Relaxed structures: Au6Ag

Films of Au6Ag with (001) faces were cut to different thicknesses. Each has the bulk's composition, and bare surfaces. Indices refer to the conventional cell of the ordered crystal (C2/m). On the cubic axes of the simpler crystal in which Ag and Au aren't told apart, (001) is of the type {210}. The in-plane lattice was held at the bulk's, and all atoms relaxed.

The (001) surface of Au6Ag (C2/m), 6.4 Å film, relaxed in PBEsol (VASP):
7
Lattice="4.0779 0 0 -2.039 4.5694 0 0 0 18.4386" pbc="T T F"
Au 0 1.809 6.686
Au 2.039 0.007 7.326
Au 2.039 2.803 8.258
Ag 0 0.869 9.219
Au 0 3.505 10.181
Au 2.039 1.731 11.113
Au 2.039 4.499 11.752

The (001) surface of Au6Ag (C2/m), 12.7 Å film, relaxed in PBEsol (VASP):
14
Lattice="4.0779 0 0 -2.039 4.5694 0 0 0 24.7965" pbc="T T F"
Au 0 1.771 6.709
Au 0 4.546 7.332
Au 2.039 2.764 8.259
Ag 0 0.837 9.267
Au 0 3.578 10.117
Au 2.039 1.773 11.029
Au 2.039 4.504 11.937
Au 0 2.673 12.859
Au 2.039 0.834 13.768
Au 2.039 3.598 14.68
Ag 0 1.771 15.529
Au 0 4.413 16.537
Au 2.039 2.631 17.465
Au 0 0.837 18.088

The (001) surface of Au6Ag (C2/m), 19.1 Å film, relaxed in PBEsol (VASP):
21
Lattice="4.0779 0 0 -2.039 4.5694 0 0 0 31.1545" pbc="T T F"
Au 0 1.698 6.706
Au 0 4.48 7.315
Au 2.039 2.709 8.248
Ag 0 0.78 9.266
Au 0 3.527 10.105
Au 2.039 1.722 11.025
Au 2.039 4.462 11.938
Au 0 2.635 12.86
Au 2.039 0.812 13.764
Au 2.039 3.555 14.674
Ag 0 1.738 15.577
Au 0 4.491 16.481
Au 2.039 2.665 17.39
Au 0 0.842 18.295
Au 0 3.584 19.217
Au 2.039 1.755 20.13
Au 2.039 4.519 21.049
Ag 0 2.697 21.889
Au 2.039 0.768 22.906
Au 2.039 3.566 23.839
Au 0 1.779 24.448
